Relaxed structures: In3GaAs4

Biaxial strain was applied to In3GaAs4 in the (001) plane. Positive strain is tensile. The atoms and the rest of the lattice relaxed, so that the only stress is the imposed one.

In3GaAs4 (P-43m), -1.5% biaxial strain in the (001) plane, relaxed in PBEsol (Quantum ESPRESSO):
{"group": "P-42m", "cell": {"a": 5.895, "c": 6.081}, "sites": [["As", "4n", 0.2397, 0.2397, 0.7601], ["Ga", "1a", 0, 0, 0], ["In", "1d", 0.5, 0.5, 0], ["In", "2f", 0, 0.5, 0.5]]}

In3GaAs4 (P-43m), +1.5% biaxial strain in the (001) plane, relaxed in PBEsol (Quantum ESPRESSO):
{"group": "P-42m", "cell": {"a": 6.074, "c": 5.879}, "sites": [["As", "4n", 0.24, 0.24, 0.7601], ["Ga", "1a", 0, 0, 0], ["In", "1d", 0.5, 0.5, 0], ["In", "2f", 0, 0.5, 0.5]]}

In3GaAs4 (P-43m), +3% biaxial strain in the (001) plane, relaxed in PBEsol (Quantum ESPRESSO):
{"group": "P-42m", "cell": {"a": 6.164, "c": 5.779}, "sites": [["As", "4n", 0.2401, 0.2401, 0.7601], ["Ga", "1a", 0, 0, 0], ["In", "1d", 0.5, 0.5, 0], ["In", "2f", 0, 0.5, 0.5]]}

In3GaAs4 (P-43m), +3% biaxial strain in the (001) plane, other dimensions held, relaxed in PBEsol (Quantum ESPRESSO):
{"group": "P-42m", "cell": {"a": 6.164, "c": 5.985}, "sites": [["As", "4n", 0.2403, 0.2403, 0.7597], ["Ga", "1a", 0, 0, 0], ["In", "1d", 0.5, 0.5, 0], ["In", "2f", 0, 0.5, 0.5]]}
